Relaxed structures: InSeCl7

Hydrostatic pressure was applied to InSeCl7. The atoms and the lattice relaxed at each pressure.

InSeCl7 (P1), relaxed in HSE06+D3 (VASP):
18
Lattice="6.5775 0.0441 -0.0244 1.0126 8.4526 0.0682 2.3269 0.5237 9.8968" pbc="T T T"
Se 4.359 5.197 0.083
Cl 5.278 7.993 0.469
Cl 6.074 4.471 1.142
Cl 1.008 0.671 2.029
Cl 2.969 5.579 2.597
Cl 4.135 1.979 3.372
In 3.107 3.911 4.312
Cl 6.38 7.292 4.369
Se 6.364 0.693 4.7
Cl 7.412 3.443 4.8
Cl 2.627 8.269 5.54
Cl 4.208 4.856 6.127
Cl 5.441 1.102 6.584
Cl 7.527 5.761 8.017
Cl 2.539 2.319 8.358
Cl 4.303 7.095 8.939
Cl 5.623 3.881 9.765
In 8.872 0.607 9.858

InSeCl7 (P1), relaxed in rev-vdW-DF2 (Quantum ESPRESSO):
18
Lattice="6.4107 0.0587 -0.0482 1.0069 8.2607 0.1017 2.232 0.563 9.6335" pbc="T T T"
Se 4.254 5.107 0.078
Cl 5.023 7.86 0.525
Cl 6.031 4.394 1.173
Cl 1.003 0.758 2.006
Cl 2.889 5.565 2.525
Cl 4.057 1.899 3.192
In 3.054 3.832 4.215
Cl 6.243 7.019 4.24
Se 6.215 0.686 4.567
Cl 7.151 3.401 4.654
Cl 2.702 8.068 5.494
Cl 4.156 4.757 6.058
Cl 5.222 1.083 6.489
Cl 7.338 5.748 7.692
Cl 2.39 2.41 8.069
Cl 4.141 6.962 8.694
Cl 5.417 3.764 9.485
In 8.541 0.707 9.557

InSeCl7 (P1), at 1 GPa, relaxed in HSE06+D3 (VASP):
18
Lattice="6.3839 0.0615 -0.0625 1.0066 8.1848 0.0874 2.2013 0.5455 9.5776" pbc="T T T"
Se 4.246 5.039 0.051
Cl 5.049 7.81 0.46
Cl 5.973 4.336 1.115
Cl 0.988 0.757 1.966
Cl 2.878 5.497 2.512
Cl 3.986 1.889 3.227
In 3.005 3.816 4.206
Cl 6.214 6.987 4.197
Se 6.174 0.666 4.542
Cl 7.114 3.407 4.646
Cl 2.632 7.966 5.439
Cl 4.131 4.734 6.008
Cl 5.234 1.031 6.429
Cl 7.282 5.633 7.664
Cl 2.383 2.364 7.988
Cl 4.097 6.896 8.612
Cl 5.408 3.728 9.428
In 8.509 0.702 9.468

InSeCl7 (P1), at 1 GPa, relaxed in rev-vdW-DF2 (Quantum ESPRESSO):
18
Lattice="6.2736 0.0664 -0.0665 0.9968 8.0644 0.1065 2.1557 0.5647 9.3947" pbc="T T T"
Se 4.174 4.982 0.056
Cl 4.859 7.701 0.524
Cl 5.958 4.283 1.154
Cl 0.986 0.819 1.955
Cl 2.827 5.499 2.462
Cl 3.956 1.833 3.088
In 2.983 3.759 4.134
Cl 6.12 6.798 4.104
Se 6.083 0.668 4.452
Cl 6.943 3.364 4.547
Cl 2.707 7.85 5.389
Cl 4.103 4.659 5.966
Cl 5.086 1.033 6.381
Cl 7.176 5.645 7.43
Cl 2.277 2.421 7.797
Cl 4.009 6.793 8.457
Cl 5.279 3.627 9.231
In 8.295 0.748 9.277

InSeCl7 (P1), at 1 GPa, relaxed in r2SCAN+D3(BJ) (VASP):
18
Lattice="6.2623 0.0702 -0.0685 0.9999 8.0578 0.1098 2.149 0.57 9.3803" pbc="T T T"
Se 4.179 4.961 0.043
Cl 4.882 7.701 0.511
Cl 5.934 4.267 1.119
Cl 0.977 0.822 1.936
Cl 2.829 5.48 2.472
Cl 3.932 1.856 3.112
In 2.967 3.769 4.144
Cl 6.118 6.824 4.116
Se 6.068 0.666 4.455
Cl 6.936 3.382 4.54
Cl 2.674 7.844 5.385
Cl 4.085 4.672 5.957
Cl 5.096 1.024 6.357
Cl 7.159 5.624 7.435
Cl 2.273 2.405 7.775
Cl 4 6.81 8.446
Cl 5.291 3.644 9.216
In 8.289 0.758 9.26

InSeCl7 (P1), at 2 GPa, relaxed in HSE06+D3 (VASP):
18
Lattice="6.2592 0.0671 -0.0765 0.9955 8.0309 0.0984 2.1358 0.5552 9.3839" pbc="T T T"
Se 4.172 4.945 0.04
Cl 4.901 7.686 0.473
Cl 5.905 4.25 1.104
Cl 0.975 0.805 1.93
Cl 2.822 5.452 2.464
Cl 3.9 1.842 3.138
In 2.943 3.762 4.141
Cl 6.096 6.818 4.093
Se 6.053 0.655 4.445
Cl 6.927 3.377 4.549
Cl 2.628 7.798 5.363
Cl 4.078 4.66 5.937
Cl 5.107 0.996 6.335
Cl 7.138 5.562 7.46
Cl 2.295 2.375 7.771
Cl 3.984 6.771 8.429
In 8.293 0.738 9.248
Cl 5.284 3.633 9.226

InSeCl7 (P1), at 2 GPa, relaxed in rev-vdW-DF2 (Quantum ESPRESSO):
18
Lattice="6.1779 0.0679 -0.072 0.9848 7.9402 0.1081 2.1131 0.562 9.2386" pbc="T T T"
Se 4.116 4.9 0.047
Cl 4.745 7.591 0.532
Cl 5.903 4.206 1.144
Cl 0.976 0.854 1.922
Cl 2.785 5.456 2.425
Cl 3.894 1.792 3.02
Cl 6.027 6.66 4.013
In 2.937 3.709 4.08
Se 5.995 0.655 4.378
Cl 6.803 3.333 4.475
Cl 2.709 7.714 5.31
Cl 4.066 4.594 5.905
Cl 4.997 1.002 6.311
Cl 7.07 5.58 7.264
Cl 2.208 2.419 7.622
Cl 3.927 6.679 8.313
In 8.135 0.764 9.103
Cl 5.188 3.535 9.068

InSeCl7 (P1), at 2 GPa, relaxed in r2SCAN+D3(BJ) (VASP):
18
Lattice="6.1679 0.0711 -0.0739 0.9873 7.9399 0.112 2.1069 0.5681 9.2317" pbc="T T T"
Se 4.121 4.884 0.036
Cl 4.77 7.594 0.523
Cl 5.88 4.196 1.111
Cl 0.968 0.855 1.908
Cl 2.788 5.441 2.436
Cl 3.87 1.817 3.046
Cl 6.021 6.694 4.031
In 2.921 3.723 4.093
Se 5.98 0.654 4.382
Cl 6.796 3.352 4.465
Cl 2.672 7.713 5.311
Cl 4.046 4.61 5.899
Cl 5.007 0.997 6.289
Cl 7.055 5.562 7.279
Cl 2.206 2.401 7.609
Cl 3.922 6.703 8.311
In 8.133 0.772 9.097
Cl 5.201 3.558 9.062

InSeCl7 (P1), at 3 GPa, relaxed in HSE06+D3 (VASP):
18
Lattice="6.1654 0.0697 -0.0815 0.9852 7.9203 0.1048 2.0949 0.559 9.2419" pbc="T T T"
Se 4.116 4.874 0.035
Cl 4.79 7.588 0.489
Cl 5.853 4.185 1.097
Cl 0.965 0.838 1.905
Cl 2.783 5.418 2.431
Cl 3.841 1.807 3.072
Cl 6.007 6.698 4.022
In 2.901 3.719 4.091
Se 5.966 0.648 4.377
Cl 6.79 3.35 4.478
Cl 2.628 7.68 5.303
Cl 4.037 4.603 5.884
Cl 5.015 0.975 6.268
Cl 7.036 5.511 7.312
Cl 2.232 2.377 7.615
Cl 3.909 6.676 8.302
In 8.139 0.759 9.095
Cl 5.197 3.56 9.079

InSeCl7 (P1), at 3 GPa, relaxed in rev-vdW-DF2 (Quantum ESPRESSO):
18
Lattice="6.102 0.0691 -0.0755 0.9751 7.8496 0.1084 2.0805 0.559 9.1178" pbc="T T T"
Se 4.071 4.84 0.042
Cl 4.658 7.505 0.539
Cl 5.86 4.151 1.137
Cl 0.969 0.876 1.898
Cl 2.75 5.423 2.396
Cl 3.846 1.763 2.966
Cl 5.951 6.562 3.944
In 2.899 3.671 4.036
Se 5.925 0.648 4.321
Cl 6.691 3.308 4.416
Cl 2.709 7.617 5.247
Cl 4.032 4.546 5.855
Cl 4.926 0.983 6.256
Cl 6.988 5.533 7.138
Cl 2.159 2.417 7.491
Cl 3.865 6.593 8.204
Cl 5.118 3.467 8.942
In 8.011 0.773 8.971

InSeCl7 (P1), at 3 GPa, relaxed in r2SCAN+D3(BJ) (VASP):
18
Lattice="6.0938 0.0714 -0.0762 0.9768 7.8518 0.113 2.0768 0.5656 9.115" pbc="T T T"
Se 4.076 4.827 0.033
Cl 4.683 7.51 0.533
Cl 5.838 4.143 1.105
Cl 0.961 0.875 1.886
Cl 2.754 5.408 2.408
Cl 3.825 1.787 2.994
Cl 5.946 6.598 3.967
In 2.886 3.684 4.051
Se 5.911 0.646 4.326
Cl 6.687 3.325 4.407
Cl 2.671 7.619 5.25
Cl 4.014 4.563 5.851
Cl 4.938 0.979 6.235
Cl 6.976 5.517 7.159
Cl 2.158 2.398 7.482
Cl 3.864 6.621 8.207
Cl 5.134 3.492 8.94
In 8.013 0.781 8.971

InSeCl7 (P1), at 4 GPa, relaxed in HSE06+D3 (VASP):
18
Lattice="6.0899 0.0713 -0.0838 0.9761 7.8354 0.1091 2.0643 0.561 9.1264" pbc="T T T"
Se 4.071 4.82 0.033
Cl 4.701 7.509 0.504
Cl 5.812 4.134 1.091
Cl 0.957 0.862 1.884
Cl 2.751 5.39 2.405
Cl 3.796 1.781 3.019
Cl 5.934 6.607 3.962
In 2.867 3.684 4.052
Se 5.896 0.643 4.322
Cl 6.681 3.328 4.419
Cl 2.628 7.591 5.249
Cl 4.004 4.56 5.84
Cl 4.943 0.959 6.215
Cl 6.957 5.474 7.194
Cl 2.183 2.377 7.49
Cl 3.851 6.603 8.202
In 8.017 0.773 8.972
Cl 5.13 3.503 8.959

InSeCl7 (P1), at 4 GPa, relaxed in rev-vdW-DF2 (Quantum ESPRESSO):
18
Lattice="6.0398 0.0692 -0.0767 0.9661 7.7765 0.1079 2.0564 0.5553 9.0177" pbc="T T T"
Se 4.032 4.791 0.038
Cl 4.586 7.434 0.545
Cl 5.823 4.105 1.131
Cl 0.963 0.891 1.879
Cl 2.72 5.394 2.373
Cl 3.81 1.738 2.921
Cl 5.888 6.483 3.888
In 2.87 3.637 4
Se 5.868 0.641 4.274
Cl 6.602 3.285 4.368
Cl 2.71 7.541 5.193
Cl 4.004 4.508 5.811
Cl 4.87 0.97 6.212
Cl 6.922 5.495 7.034
Cl 2.121 2.414 7.385
Cl 3.817 6.523 8.116
Cl 5.062 3.41 8.838
In 7.911 0.778 8.862

InSeCl7 (P1), at 4 GPa, relaxed in r2SCAN+D3(BJ) (VASP):
18
Lattice="6.0329 0.0712 -0.0771 0.9676 7.7803 0.1129 2.0535 0.5621 9.0178" pbc="T T T"
Se 4.037 4.781 0.03
Cl 4.612 7.44 0.54
Cl 5.8 4.1 1.102
Cl 0.957 0.889 1.868
Cl 2.725 5.379 2.384
Cl 3.79 1.762 2.949
Cl 5.884 6.519 3.912
In 2.858 3.651 4.016
Se 5.856 0.64 4.279
Cl 6.6 3.301 4.359
Cl 2.672 7.544 5.197
Cl 3.987 4.525 5.81
Cl 4.882 0.965 6.191
Cl 6.912 5.481 7.06
Cl 2.121 2.395 7.379
Cl 3.818 6.554 8.122
Cl 5.078 3.438 8.84
In 7.916 0.787 8.869
